Relaxed structures: LaAg2Al2

The amount of In in LaAg2Al2 was varied, by putting it in place of one Ag atom in cells of 25 and 10 atoms. In each cell the atoms and the lattice relaxed.

LaAg2Al2 (I4/mmm), relaxed in r2SCAN+D3(BJ)-ATM+SOC:
{"group": "I4/mmm", "cell": {"a": 4.51, "c": 10.435}, "sites": [["Ag", "4d", 0, 0.5, 0.25], ["Al", "4e", 0, 0, 0.3776], ["La", "2a", 0, 0, 0]]}

LaAg2Al2 (I4/mmm), relaxed in HSEsol+SOC:
{"group": "I4/mmm", "cell": {"a": 4.498, "c": 10.389}, "sites": [["Ag", "4d", 0, 0.5, 0.25], ["Al", "4e", 0, 0, 0.3773], ["La", "2a", 0, 0, 0]]}

In substituting for Ag in LaAg2Al2 (I4/mmm), 10% In, relaxed in r2SCAN:
{"group": "I-4", "cell": {"a": 10.087, "c": 10.664}, "sites": [["Ag", "2b", 0, 0, 0.5], ["Ag", "8g", 0.0977, 0.7015, 0.9989], ["Ag", "8g", 0.101, 0.6978, 0.5015], ["Al", "4f", 0, 0.5, 0.6288], ["Al", "8g", 0.1005, 0.2019, 0.3769], ["Al", "8g", 0.1039, 0.2075, 0.1363], ["In", "2a", 0, 0, 0], ["La", "2c", 0, 0.5, 0.25], ["La", "8g", 0.0989, 0.1992, 0.7469]]}

In substituting for Ag in LaAg2Al2 (I4/mmm), 10% In, relaxed in PBEsol:
{"group": "I-4", "cell": {"a": 9.973, "c": 10.596}, "sites": [["Ag", "2b", 0, 0, 0.5], ["Ag", "8g", 0.0975, 0.7018, 0.9988], ["Ag", "8g", 0.1006, 0.6981, 0.5019], ["Al", "4f", 0, 0.5, 0.6288], ["Al", "8g", 0.1004, 0.2021, 0.3768], ["Al", "8g", 0.1045, 0.2084, 0.1362], ["In", "2a", 0, 0, 0], ["La", "2c", 0, 0.5, 0.25], ["La", "8g", 0.0987, 0.1989, 0.7473]]}

In substituting for Ag in LaAg2Al2 (I4/mmm), 10% In, relaxed in r2SCAN+D3(BJ)-ATM+SOC:
{"group": "I-4", "cell": {"a": 10.039, "c": 10.621}, "sites": [["Ag", "2b", 0, 0, 0.5], ["Ag", "8g", 0.0977, 0.7015, 0.9989], ["Ag", "8g", 0.1009, 0.6979, 0.5015], ["Al", "4f", 0, 0.5, 0.629], ["Al", "8g", 0.1004, 0.2019, 0.3766], ["Al", "8g", 0.104, 0.2076, 0.1362], ["In", "2a", 0, 0, 0], ["La", "2c", 0, 0.5, 0.25], ["La", "8g", 0.0989, 0.1992, 0.7471]]}

In substituting for Ag in LaAg2Al2 (I4/mmm), 10% In, relaxed in HSE06:
{"group": "I-4", "cell": {"a": 10.102, "c": 10.693}, "sites": [["Ag", "2b", 0, 0, 0.5], ["Ag", "8g", 0.0977, 0.7018, 0.9989], ["Ag", "8g", 0.1014, 0.6976, 0.5015], ["Al", "4f", 0, 0.5, 0.6296], ["Al", "8g", 0.1003, 0.2019, 0.3766], ["Al", "8g", 0.1037, 0.2074, 0.1373], ["In", "2a", 0, 0, 0], ["La", "2c", 0, 0.5, 0.25], ["La", "8g", 0.0989, 0.1991, 0.7468]]}

In substituting for Ag in LaAg2Al2 (I4/mmm), 25% In, relaxed in r2SCAN:
10
Lattice="2.2502 2.2502 5.4859 -2.2502 -2.2502 5.4859 4.4526 -4.4526 0" pbc="T T T"
La 4.432 -4.432 0
Al 2.126 -2.223 1.283
Ag 2.214 -4.465 2.743
Ag -0.012 -2.238 2.743
In 4.465 -2.214 2.743
Ag 2.238 0.012 2.743
Al 0.003 -0.101 4.203
La 2.247 -2.247 5.486
Al 0.101 -0.003 6.768
Al 2.223 -2.126 9.689

In substituting for Ag in LaAg2Al2 (I4/mmm), 25% In, relaxed in PBEsol:
10
Lattice="2.2245 2.2245 5.4501 -2.2245 -2.2245 5.4501 4.402 -4.402 0" pbc="T T T"
La 4.379 -4.379 0
Al 2.095 -2.198 1.273
Ag 2.189 -4.414 2.725
Ag -0.012 -2.213 2.725
In 4.414 -2.189 2.725
Ag 2.213 0.012 2.725
Al 0.003 -0.106 4.177
La 2.224 -2.224 5.45
Al 0.106 -0.003 6.723
Al 2.198 -2.095 9.627

In substituting for Ag in LaAg2Al2 (I4/mmm), 25% In, relaxed in r2SCAN+D3(BJ)-ATM+SOC:
10
Lattice="2.2392 2.2392 5.466 -2.2392 -2.2392 5.466 4.4296 -4.4296 0" pbc="T T T"
La 4.408 -4.408 0
Al 2.115 -2.212 1.276
Ag 2.203 -4.442 2.733
Ag -0.012 -2.227 2.733
In 4.442 -2.203 2.733
Ag 2.227 0.012 2.733
Al 0.003 -0.099 4.19
La 2.236 -2.236 5.466
Al 0.099 -0.003 6.742
Al 2.212 -2.115 9.656

In substituting for Ag in LaAg2Al2 (I4/mmm), 25% In, relaxed in HSE06:
10
Lattice="2.2502 2.2502 5.5077 -2.2502 -2.2502 5.5077 4.4525 -4.4525 0" pbc="T T T"
La 4.431 -4.431 0
Al 2.125 -2.223 1.279
Ag 2.214 -4.464 2.754
Ag -0.012 -2.238 2.754
In 4.464 -2.214 2.754
Ag 2.238 0.012 2.754
Al 0.003 -0.102 4.228
La 2.248 -2.248 5.508
Al 0.102 -0.003 6.787
Al 2.223 -2.125 9.736

In substituting for Ag in LaAg2Al2 (I4/mmm), 25% In, relaxed in HSEsol+SOC:
10
Lattice="2.2287 2.2287 5.4504 -2.2287 -2.2287 5.4504 4.4105 -4.4105 0" pbc="T T T"
La 4.387 -4.387 0
Al 2.102 -2.202 1.274
Ag 2.194 -4.422 2.725
Ag -0.012 -2.217 2.725
In 4.422 -2.194 2.725
Ag 2.217 0.012 2.725
Al 0.003 -0.103 4.176
La 2.229 -2.229 5.45
Al 0.103 -0.003 6.725
Al 2.202 -2.102 9.626
